Relaxed structures: CdZn5S5Se

Biaxial strain was applied to CdZn5S5Se in the (10-10) plane. Positive strain is tensile. Indices refer to the conventional cell of the ordered crystal (P3m1). The atoms and the rest of the lattice relaxed, so that the only stress is the imposed one.

CdZn5S5Se (P3m1), -1.6% biaxial strain in the (10-10) plane, relaxed in PBE (VASP):
{"group": "Cm", "cell": {"a": 6.907, "b": 3.871, "c": 19.104, "beta": 90.01}, "sites": [["Cd", "2a", 0.3384, 0, 0.8275], ["S", "2a", 0.0102, 0, 0.8816], ["S", "2a", 0.1628, 0.5, 0.2147], ["S", "2a", 0.1649, 0.5, 0.5351], ["S", "2a", 0.3375, 0, 0.6951], ["S", "2a", 0.49, 0.5, 0.3746], ["Se", "2a", 0.335, 0, 0.049], ["Zn", "2a", 0.0058, 0, 0.0031], ["Zn", "2a", 0.1599, 0.5, 0.3371], ["Zn", "2a", 0.1676, 0.5, 0.6575], ["Zn", "2a", 0.3329, 0, 0.1775], ["Zn", "2a", 0.495, 0.5, 0.4972]]}

CdZn5S5Se (P3m1), -0.8% biaxial strain in the (10-10) plane, relaxed in PBE (VASP):
{"group": "Cm", "cell": {"a": 6.859, "b": 3.902, "c": 19.26, "beta": 90.01}, "sites": [["Cd", "2a", 0.3355, 0, 0.8273], ["S", "2a", 0.0047, 0, 0.8817], ["S", "2a", 0.1647, 0.5, 0.215], ["S", "2a", 0.1665, 0.5, 0.5353], ["S", "2a", 0.3355, 0, 0.6954], ["S", "2a", 0.4956, 0.5, 0.3749], ["Se", "2a", 0.3332, 0, 0.0491], ["Zn", "2a", 0.0018, 0, 0.0028], ["Zn", "2a", 0.1639, 0.5, 0.3369], ["Zn", "2a", 0.1672, 0.5, 0.6572], ["Zn", "2a", 0.333, 0, 0.1772], ["Zn", "2a", 0.4983, 0.5, 0.497]]}

CdZn5S5Se (P3m1), +0.8% biaxial strain in the (10-10) plane, relaxed in PBE (VASP):
{"group": "Cm", "cell": {"a": 6.769, "b": 3.965, "c": 19.57, "beta": 90.01}, "sites": [["Cd", "2a", 0.1686, 0.5, 0.8272], ["S", "2a", 0.0045, 0, 0.8821], ["S", "2a", 0.1695, 0.5, 0.6959], ["S", "2a", 0.3307, 0, 0.2154], ["S", "2a", 0.3333, 0, 0.5358], ["S", "2a", 0.4956, 0.5, 0.3753], ["Se", "2a", 0.1665, 0.5, 0.0494], ["Zn", "2a", 0.0019, 0, 0.0025], ["Zn", "2a", 0.1655, 0.5, 0.1766], ["Zn", "2a", 0.3305, 0, 0.3364], ["Zn", "2a", 0.3348, 0, 0.6568], ["Zn", "2a", 0.4985, 0.5, 0.4966]]}

CdZn5S5Se (P3m1), +1.6% biaxial strain in the (10-10) plane, relaxed in PBE (VASP):
{"group": "Cm", "cell": {"a": 6.726, "b": 3.997, "c": 19.726, "beta": 90.02}, "sites": [["Cd", "2a", 0.1707, 0.5, 0.8271], ["S", "2a", 0.0092, 0, 0.8823], ["S", "2a", 0.1716, 0.5, 0.6962], ["S", "2a", 0.3288, 0, 0.2156], ["S", "2a", 0.3329, 0, 0.536], ["S", "2a", 0.4909, 0.5, 0.3756], ["Se", "2a", 0.1672, 0.5, 0.0495], ["Zn", "2a", 0.0044, 0, 0.0022], ["Zn", "2a", 0.1651, 0.5, 0.1764], ["Zn", "2a", 0.3272, 0, 0.3363], ["Zn", "2a", 0.3354, 0, 0.6566], ["Zn", "2a", 0.4966, 0.5, 0.4964]]}

CdZn5S5Se (P3m1), +1.6% biaxial strain in the (10-10) plane, other dimensions held, relaxed in PBE (VASP):
{"group": "Cm", "cell": {"a": 6.813, "b": 3.997, "c": 19.726, "beta": 90.0}, "sites": [["Cd", "2a", 0.1688, 0.5, 0.8275], ["S", "2a", 0.0048, 0, 0.882], ["S", "2a", 0.1695, 0.5, 0.6961], ["S", "2a", 0.3307, 0, 0.2154], ["S", "2a", 0.3333, 0, 0.5359], ["S", "2a", 0.4954, 0.5, 0.3754], ["Se", "2a", 0.1666, 0.5, 0.0492], ["Zn", "2a", 0.002, 0, 0.0024], ["Zn", "2a", 0.1654, 0.5, 0.1765], ["Zn", "2a", 0.3302, 0, 0.3364], ["Zn", "2a", 0.3348, 0, 0.6568], ["Zn", "2a", 0.4985, 0.5, 0.4965]]}
